Relaxed structures: CrSbSe

Films of CrSbSe with (001) faces were cut to different thicknesses. Each has the bulk's composition, and bare surfaces. Indices refer to the conventional cell of the ordered crystal (P213). The in-plane lattice was held at the bulk's, and all atoms relaxed.

The (001) surface of CrSbSe (P213), 6.3 Å film, spin-polarized, relaxed in r2SCAN:
12
Lattice="6.4029 0 0 0 6.4029 0 0 0 17.7183" pbc="T T F"
Sb 2.62 2.204 6.758
Se 5.596 3.594 6.76
Cr 1.381 4.491 7.446
Se 0.746 0.504 7.478
Sb 3.928 5.402 7.687
Cr 4.937 1.536 8.165
Cr 1.736 1.665 9.553
Sb 0.727 4.202 10.031
Se 3.948 2.697 10.24
Cr 4.583 5.113 10.272
Sb 5.821 0.998 10.961
Se 2.395 6.01 10.958

The (001) surface of CrSbSe (P213), 6.3 Å film, spin-polarized, relaxed in PBEsol:
12
Lattice="6.2832 0 0 0 6.2832 0 0 0 17.7183" pbc="T T F"
Sb 2.63 2.129 6.792
Se 5.491 3.398 6.78
Se 0.725 0.41 7.499
Cr 1.314 4.324 7.522
Sb 3.814 5.29 7.652
Cr 4.875 1.46 8.268
Cr 1.734 1.682 9.45
Sb 0.672 4.135 10.066
Se 3.866 2.732 10.22
Cr 4.456 5.101 10.196
Sb 5.772 1.013 10.927
Se 2.35 6.027 10.939

The (001) surface of CrSbSe (P213), 9.4 Å film, spin-polarized, relaxed in r2SCAN:
18
Lattice="6.4029 0 0 0 6.4029 0 0 0 20.86" pbc="T T F"
Sb 2.644 2.456 6.429
Se 5.762 3.999 6.558
Cr 1.601 4.811 7.302
Cr 5.007 1.752 7.53
Se 1.014 0.867 7.831
Sb 4.155 5.559 7.939
Se 4.024 2.371 9.724
Sb 0.8 4.013 9.707
Cr 1.688 1.527 10.329
Cr 4.715 4.729 10.531
Se 2.379 5.572 11.136
Sb 5.603 0.811 11.153
Sb 2.248 2.358 12.921
Se 5.389 4.068 13.029
Cr 1.396 4.953 13.33
Cr 4.802 1.61 13.558
Se 0.64 0.798 14.302
Sb 3.758 5.657 14.431

The (001) surface of CrSbSe (P213), 9.4 Å film, spin-polarized, relaxed in PBEsol:
18
Lattice="6.2832 0 0 0 6.2832 0 0 0 20.86" pbc="T T F"
Sb 2.743 2.463 6.529
Se 5.743 3.885 6.635
Cr 1.638 4.732 7.355
Cr 5.013 1.732 7.678
Se 1.058 0.826 7.858
Sb 4.13 5.474 8.029
Se 3.916 2.343 9.741
Sb 0.764 3.916 9.688
Cr 1.658 1.472 10.288
Cr 4.626 4.614 10.572
Se 2.367 5.484 11.119
Sb 5.519 0.774 11.172
Sb 2.153 2.332 12.832
Se 5.225 3.968 13.002
Cr 1.27 4.874 13.182
Cr 4.645 1.591 13.505
Se 0.54 0.744 14.225
Sb 3.54 5.604 14.331

The (001) surface of CrSbSe (P213), 12.6 Å film, spin-polarized, relaxed in r2SCAN:
24
Lattice="6.4029 0 0 0 6.4029 0 0 0 24.0018" pbc="T T F"
Sb 2.552 2.449 6.406
Se 5.68 4.004 6.515
Cr 1.517 4.812 7.259
Cr 4.92 1.753 7.48
Se 0.928 0.86 7.82
Sb 4.065 5.566 7.888
Se 3.969 2.361 9.7
Sb 0.739 4.009 9.667
Cr 1.612 1.497 10.288
Cr 4.642 4.753 10.462
Sb 5.515 0.832 11.188
Se 2.276 5.545 11.152
Sb 2.313 2.369 12.814
Se 5.478 4.059 12.85
Cr 1.441 4.852 13.54
Cr 4.814 1.704 13.713
Se 0.768 0.841 14.302
Sb 3.941 5.595 14.335
Sb 0.864 4.038 16.114
Se 4.13 2.341 16.181
Cr 1.719 1.448 16.522
Cr 4.718 4.793 16.743
Se 2.479 5.6 17.487
Sb 5.754 0.752 17.596

The (001) surface of CrSbSe (P213), 12.6 Å film, spin-polarized, relaxed in PBEsol:
24
Lattice="6.2832 0 0 0 6.2832 0 0 0 24.0018" pbc="T T F"
Sb 2.57 2.468 6.541
Se 5.601 3.907 6.609
Cr 1.489 4.752 7.333
Cr 4.861 1.735 7.603
Se 0.909 0.834 7.898
Sb 3.978 5.486 8
Se 3.859 2.331 9.735
Sb 0.685 3.917 9.679
Cr 1.575 1.452 10.298
Cr 4.523 4.647 10.52
Sb 5.416 0.795 11.235
Se 2.233 5.46 11.186
Sb 2.274 2.347 12.767
Se 5.374 3.965 12.815
Cr 1.382 4.778 13.482
Cr 4.717 1.69 13.704
Se 0.718 0.811 14.266
Sb 3.827 5.508 14.322
Sb 0.837 3.939 16.002
Se 4.051 2.308 16.104
Cr 1.719 1.406 16.399
Cr 4.63 4.673 16.669
Se 2.459 5.518 17.393
Sb 5.712 0.673 17.461
